Relaxed structures: InAl5N4As2

In InAl5N4As2, every As atom was replaced by P or Sb. Each began in the structure of InAl5N4As2, and the atoms and the lattice relaxed within its symmetry.

InAl5N4As2 (R3), relaxed in TM (VASP):
{"group": "R3", "cell": {"a": 6.01, "c": 18.058}, "sites": [["Al", "3a", 0, 0, 0.0194], ["Al", "3a", 0, 0, 0.7065], ["Al", "9b", 0.0297, 0.6667, 0.1497], ["As", "3a", 0, 0, 0.2115], ["As", "3a", 0, 0, 0.8805], ["In", "3a", 0, 0, 0.3525], ["N", "3a", 0, 0, 0.4793], ["N", "9b", 0.0565, 0.7221, 0.7137]]}

InAl5N4P2 (R3), relaxed in PBEsol (our DFT code):
{"group": "R3", "cell": {"a": 5.953, "c": 17.636}, "sites": [["Al", "3a", 0, 0, 0.0156], ["Al", "3a", 0, 0, 0.7041], ["Al", "9b", 0.0276, 0.669, 0.1525], ["In", "3a", 0, 0, 0.3515], ["N", "3a", 0, 0, 0.4849], ["N", "9b", 0.0499, 0.7153, 0.7125], ["P", "3a", 0, 0, 0.2109], ["P", "3a", 0, 0, 0.8781]]}

InAl5N4P2 (R3), relaxed in TM (VASP):
{"group": "R3", "cell": {"a": 5.945, "c": 17.561}, "sites": [["Al", "3a", 0, 0, 0.2962], ["Al", "3a", 0, 0, 0.9844], ["Al", "9b", 0.0016, 0.6934, 0.5143], ["In", "3a", 0, 0, 0.6484], ["N", "3a", 0, 0, 0.5142], ["N", "9b", 0.0015, 0.6157, 0.6209], ["P", "3a", 0, 0, 0.1218], ["P", "3a", 0, 0, 0.7895]]}

InAl5N4Sb2 (R3), relaxed in PBEsol (our DFT code):
{"group": "R3", "cell": {"a": 6.156, "c": 19.405}, "sites": [["Al", "3a", 0, 0, 0.0282], ["Al", "3a", 0, 0, 0.7103], ["Al", "9b", 0.0054, 0.7074, 0.477], ["In", "3a", 0, 0, 0.3537], ["N", "3a", 0, 0, 0.4667], ["N", "9b", 0.0004, 0.6016, 0.3837], ["Sb", "3a", 0, 0, 0.2133], ["Sb", "3a", 0, 0, 0.8857]]}

InAl5N4Sb2 (R3), relaxed in TM (VASP):
{"group": "R3", "cell": {"a": 6.148, "c": 19.333}, "sites": [["Al", "3a", 0, 0, 0.2894], ["Al", "3a", 0, 0, 0.9714], ["Al", "9b", 0.041, 0.6732, 0.1898], ["In", "3a", 0, 0, 0.6467], ["N", "3a", 0, 0, 0.5331], ["N", "9b", 0.0678, 0.7343, 0.9497], ["Sb", "3a", 0, 0, 0.1138], ["Sb", "3a", 0, 0, 0.787]]}

InAl5N4Sb2 (R3), held on the lattice of InAl5N4As2, relaxed in r2SCAN (our DFT code):
{"group": "R3", "cell": {"a": 6.016, "c": 18.116}, "sites": [["Al", "3a", 0, 0, 0.2965], ["Al", "3a", 0, 0, 0.9705], ["Al", "9b", 0.0445, 0.6804, 0.1874], ["In", "3a", 0, 0, 0.6466], ["N", "3a", 0, 0, 0.5273], ["N", "9b", 0.0619, 0.7248, 0.9525], ["Sb", "3a", 0, 0, 0.1108], ["Sb", "3a", 0, 0, 0.7886]]}

InAl5N4Sb2 (R3), held on the lattice of InAl5N4As2, relaxed in PBEsol (our DFT code):
{"group": "R3", "cell": {"a": 6.019, "c": 18.116}, "sites": [["Al", "3a", 0, 0, 0.2985], ["Al", "3a", 0, 0, 0.9682], ["Al", "9b", 0.0466, 0.6856, 0.1873], ["In", "3a", 0, 0, 0.6468], ["N", "3a", 0, 0, 0.5272], ["N", "9b", 0.0609, 0.7228, 0.953], ["Sb", "3a", 0, 0, 0.1086], ["Sb", "3a", 0, 0, 0.7895]]}

InAl5N4Sb2 (R3), held on the lattice of InAl5N4As2, relaxed in TM (VASP):
{"group": "R3", "cell": {"a": 6.011, "c": 18.059}, "sites": [["Al", "3a", 0, 0, 0.0339], ["Al", "3a", 0, 0, 0.7004], ["Al", "9b", 0.023, 0.7153, 0.479], ["In", "3a", 0, 0, 0.3527], ["N", "3a", 0, 0, 0.4733], ["N", "9b", 0.0055, 0.6094, 0.38], ["Sb", "3a", 0, 0, 0.2094], ["Sb", "3a", 0, 0, 0.893]]}
